Relaxed structures: TiAl2

One point defect at a time was put into TiAl2: Ti vacancy; Al-on-Ti antisite; H interstitial. The perfect cell has 24 atoms. Its lattice was held, and the atoms relaxed.

A neutral Ti vacancy in TiAl2 (Pmmn), 24-atom cell, relaxed in r2SCAN (VASP):
{"group": "Fmm2", "cell": {"a": 7.537, "b": 12.34, "c": 16.911}, "sites": [["Al", "4a", 0, 0, 0.2031], ["Al", "4a", 0, 0, 0.3633], ["Al", "4a", 0, 0, 0.7167], ["Al", "4a", 0, 0, 0.8799], ["Al", "8c", 0, 0.2432, 0.8788], ["Al", "8c", 0, 0.2465, 0.2069], ["Al", "16e", 0.2268, 0.1161, 0.6225], ["Al", "16e", 0.2477, 0.1296, 0.7927], ["Ti", "4a", 0, 0, 0.0419], ["Ti", "8c", 0, 0.2342, 0.0424], ["Ti", "16e", 0.2312, 0.1188, 0.4592]]}

A neutral Ti vacancy in TiAl2 (Pmmn), 24-atom cell, relaxed in PBEsol (VASP):
{"group": "Fmm2", "cell": {"a": 7.499, "b": 12.346, "c": 16.876}, "sites": [["Al", "4a", 0, 0, 0.2031], ["Al", "4a", 0, 0, 0.3646], ["Al", "4a", 0, 0, 0.7168], ["Al", "4a", 0, 0, 0.8806], ["Al", "8c", 0, 0.2439, 0.88], ["Al", "8c", 0, 0.2457, 0.2061], ["Al", "16e", 0.2253, 0.1159, 0.6213], ["Al", "16e", 0.2477, 0.1298, 0.7932], ["Ti", "4a", 0, 0, 0.042], ["Ti", "8c", 0, 0.2336, 0.0418], ["Ti", "16e", 0.2321, 0.1182, 0.4595]]}

A neutral Al-on-Ti antisite in TiAl2 (Pmmn), 24-atom cell, relaxed in r2SCAN (VASP):
{"group": "Fmm2", "cell": {"a": 7.537, "b": 12.34, "c": 16.911}, "sites": [["Al", "4a", 0, 0, 0.2057], ["Al", "4a", 0, 0, 0.3716], ["Al", "4a", 0, 0, 0.5407], ["Al", "4a", 0, 0, 0.7097], ["Al", "4a", 0, 0, 0.8753], ["Al", "8c", 0, 0.2484, 0.7083], ["Al", "8c", 0, 0.2494, 0.8766], ["Al", "16e", 0.2486, 0.1276, 0.7924], ["Al", "16e", 0.2498, 0.1249, 0.1253], ["Ti", "4a", 0, 0, 0.0412], ["Ti", "8c", 0, 0.2471, 0.0428], ["Ti", "16e", 0.2492, 0.1229, 0.4575]]}

A neutral Al-on-Ti antisite in TiAl2 (Pmmn), 24-atom cell, relaxed in PBEsol (VASP):
{"group": "Fmm2", "cell": {"a": 7.499, "b": 12.346, "c": 16.876}, "sites": [["Al", "4a", 0, 0, 0.2054], ["Al", "4a", 0, 0, 0.3726], ["Al", "4a", 0, 0, 0.5398], ["Al", "4a", 0, 0, 0.7096], ["Al", "4a", 0, 0, 0.8764], ["Al", "8c", 0, 0.2481, 0.7078], ["Al", "8c", 0, 0.2498, 0.8777], ["Al", "16e", 0.2486, 0.1276, 0.7929], ["Al", "16e", 0.2491, 0.1253, 0.1243], ["Ti", "4a", 0, 0, 0.0409], ["Ti", "8c", 0, 0.2476, 0.0421], ["Ti", "16e", 0.2499, 0.1231, 0.4579]]}

A neutral H interstitial in TiAl2 (Pmmn), 24-atom cell, relaxed in r2SCAN (VASP):
{"group": "Fmm2", "cell": {"a": 7.537, "b": 12.34, "c": 16.911}, "sites": [["Al", "8b", 0.25, 0.25, 0.2476], ["Al", "8b", 0.25, 0.25, 0.4145], ["Al", "8c", 0, 0.1241, 0.33], ["Al", "8c", 0, 0.1246, 0.4971], ["Al", "8c", 0, 0.1254, 0.8294], ["Al", "8c", 0, 0.1305, 0.9958], ["Al", "8d", 0.2474, 0, 0.9151], ["Al", "8d", 0.2487, 0, 0.748], ["H", "4a", 0, 0, 0.1071], ["Ti", "8b", 0.25, 0.25, 0.0807], ["Ti", "8c", 0, 0.1239, 0.6639], ["Ti", "8c", 0, 0.1271, 0.166], ["Ti", "8d", 0.2494, 0, 0.5791]]}

A neutral H interstitial in TiAl2 (Pmmn), 24-atom cell, relaxed in PBEsol (VASP):
{"group": "Fmm2", "cell": {"a": 7.499, "b": 12.346, "c": 16.876}, "sites": [["Al", "8b", 0.25, 0.25, 0.2465], ["Al", "8b", 0.25, 0.25, 0.415], ["Al", "8c", 0, 0.1242, 0.3295], ["Al", "8c", 0, 0.1248, 0.4981], ["Al", "8c", 0, 0.1252, 0.829], ["Al", "8c", 0, 0.1302, 0.9972], ["Al", "8d", 0.2476, 0, 0.9157], ["Al", "8d", 0.2491, 0, 0.7467], ["H", "4a", 0, 0, 0.1067], ["Ti", "8b", 0.25, 0.25, 0.0812], ["Ti", "8c", 0, 0.124, 0.6636], ["Ti", "8c", 0, 0.1273, 0.1654], ["Ti", "8d", 0.2488, 0, 0.5796]]}
